PbFe2F6 (P-31m)

This crystal was modelled from PbCo2F6 (P-31m) by replacing Co by Fe.

How was it computed?
The geometry is from r2SCAN (VASP, 520 eV cutoff) under symmetry constraints. Values from PBEsol (VASP) and the machine-learned potential SevenNet-l3i5 follow a separate relaxation.

Computing times, on virtual CPUs of a shared Intel Xeon server
Method | k-points | One run
r2SCAN (VASP) | 6×6×6 | not given
r2SCAN (GPAW) | 6×6×6 | 4.4 min on 8 CPUs
PBEsol (VASP) | 6×6×6 | not given
MS-PBEl (VASP) | 6×6×6 | not given
r2SCAN+rVV10 (VASP) | 6×6×6 | not given
SevenNet-l3i5 | n/a | 1 s on 1 CPU
PBEsol+DMFT (w2dynamics) | 8×8×8 | not given
One run is the wall time to compute the 9-atom cell from scratch, at fixed geometry with those k-points, plus any analysis of its bands, orbitals and charges, which differs between methods. DMFT's k-points and times are for primitive cells, which can have fewer atoms, and one run covers its bands and all the iterations of its loop.

r2SCAN often misses the gap of magnetic compounds like this one. The density of states is a broadened average over interpolated bands, and can be 20% or more from the value at the Fermi level itself. Bulk PbFe2F6 was computed with parallel spins. At its relaxed geometry under PBEsol, one antiparallel start ends about 170 meV per magnetic atom higher, and no other order was tried.

What does the calculation predict?
Formation energy (eV/atom): r2SCAN gives −2.373, PBEsol gives −2.003
Spin moment per atom (μB): r2SCAN gives 0.89, PBEsol gives 0.89
Volume per atom (Å³): r2SCAN gives 14.84, PBEsol gives 14.53, SevenNet-l3i5 gives 15.64
Bulk modulus (GPa): SevenNet-l3i5 gives 60
Density of states at E_F (states/eV per atom): r2SCAN gives 0.89, PBEsol gives 0.83

It has no band gap in r2SCAN, and the states at the Fermi level are mainly Fe d. The hybrid HSE06 in the program VASP has no result, as it failed a test of convergence. Dynamical mean-field theory (PBEsol+DMFT in w2dynamics; U = 7.2 eV and J = 0.82 eV on Fe d; a static U of 12 eV on F p) describes the paramagnet at 600 K. Such results depend on U and J, and a gap is typically 0.6 eV off. The paramagnet is an insulator, whose states are 97% Fe d just below the gap and 2% just above. It has a gap of about 4.3 eV and unscreened d moments of up to 3.9 μB.

What is known of its stability?
At 0 K, SevenNet-l3i5 finds no imaginary vibration in a supercell of 72 atoms.

Where are the atoms?
{"space_group": "P-31m (No. 162)", "abc_angstrom": [5.313, 5.313, 5.465], "angles": [90, 90, 120], "sites": [["F", "6k", 0, 0.3547, 0.2891], ["Fe", "2d", 0.3333, 0.6667, 0.5], ["Pb", "1a", 0, 0, 0]]}